Ba4Al2TaNbO12 (I4/mmm)

This crystal was derived from Ba2AlTaO6 (P4/mmm; itself made from BaSnO3 by substitution) by replacing 50% of the Ta by Nb in an ordered pattern.

Our DFT code relaxed the cell in PBE, with our DFT code's soft PAW datasets, plane waves to 420 eV, Gaussian smearing of 0.02 eV. That geometry also served for the hybrid PBE0@PBE (GPAW). A copy was also relaxed with the machine-learned potential MACE-MPA-0.

Computing times, on virtual CPUs of a shared Intel Xeon (Granite Rapids) server
Method | k-points | One run
PBE (our DFT code) | 4×4×4 | 23 s on 1 CPU
TPSS (VASP) | 4×4×4 | not given
PBE0@PBE (GPAW) | 2×2×2 | not given
MACE-MPA-0 | n/a | under 1 s on 1 CPU
One run is the wall time to compute the 20-atom cell from scratch, at fixed geometry with those k-points, plus any analysis of its bands, orbitals and charges, which differs between methods.

Band gap (eV): PBE gives 0.68, PBE0@PBE gives 3.28
Formation energy (eV/atom): PBE gives −2.912, MACE-MPA-0 gives −3.017
Volume per atom (Å³): PBE gives 13.14, MACE-MPA-0 gives 13.40
Bulk modulus (GPa): PBE gives 154, MACE-MPA-0 gives 146

In PBE the gap is direct in this ordered cell; the valence edge is mainly O p; the conduction edge is mainly Nb d and Ta d. In VASP, PBE gives a band gap of 0.56 eV.

At 0 K, PBE finds no imaginary vibration at the zone centre, though MACE-MPA-0 finds a vibration that is very soft or unstable.

The crystal is tetragonal (I4/mmm). Its primitive cell in fractional coordinates:
a, b, c = 5.704, 5.704, 9.03 Å; α, β, γ = 108.41°, 108.41°, 90°
O 0.75 0.75 0
O 0.25 0.25 0
O 0.25 0.75 0
O 0.75 0.25 0
O 0.1275 0.1275 0.255
O 0.627 0.627 0.254
O 0.9996 0.9996 0.5
O 0.5004 0.5004 0.5
O 0.5004 0.9996 0.5
O 0.9996 0.5004 0.5
O 0.3725 0.3725 0.745
O 0.873 0.873 0.746
Al 0.9994 0.9994 0.9989
Al 0.5006 0.5006 0.0011
Ba 0.1127 0.6127 0.2254
Ba 0.6127 0.1127 0.2254
Ba 0.3873 0.8873 0.7746
Ba 0.8873 0.3873 0.7746
Nb 0.25 0.25 0.5
Ta 0.75 0.75 0.5